Relaxed structures: Hf2MnFe3

In Hf2MnFe3, every Fe atom was replaced by Ni, Ru or Os. Each began in the structure of Hf2MnFe3, and the atoms and the lattice relaxed within its symmetry.

Hf2MnNi3 (R-3m), spin-polarized, relaxed in PBEsol (VASP):
{"group": "R-3m", "cell": {"a": 4.867, "c": 11.882}, "sites": [["Hf", "6c", 0, 0, 0.3732], ["Mn", "3a", 0, 0, 0], ["Ni", "9d", 0, 0.5, 0.5]]}

Hf2MnRu3 (R-3m), spin-polarized, relaxed in PBEsol (VASP):
{"group": "R-3m", "cell": {"a": 5.185, "c": 11.921}, "sites": [["Hf", "6c", 0, 0, 0.3733], ["Mn", "3a", 0, 0, 0], ["Ru", "9d", 0, 0.5, 0.5]]}

Hf2MnOs3 (R-3m), spin-polarized, relaxed in PBEsol (VASP):
{"group": "R-3m", "cell": {"a": 5.199, "c": 12.112}, "sites": [["Hf", "6c", 0, 0, 0.3745], ["Mn", "3a", 0, 0, 0], ["Os", "9d", 0, 0.5, 0.5]]}

Hf2MnOs3 (R-3m), held on the lattice of Hf2MnFe3, relaxed in r2SCAN (VASP):
{"group": "R-3m", "cell": {"a": 4.943, "c": 12.382}, "sites": [["Hf", "6c", 0, 0, 0.3743], ["Mn", "3a", 0, 0, 0], ["Os", "9d", 0, 0.5, 0.5]]}

Hf2MnOs3 (R-3m), held on the lattice of Hf2MnFe3, relaxed in PBEsol (VASP):
{"group": "R-3m", "cell": {"a": 4.85, "c": 11.956}, "sites": [["Hf", "6c", 0, 0, 0.374], ["Mn", "3a", 0, 0, 0], ["Os", "9d", 0, 0.5, 0.5]]}
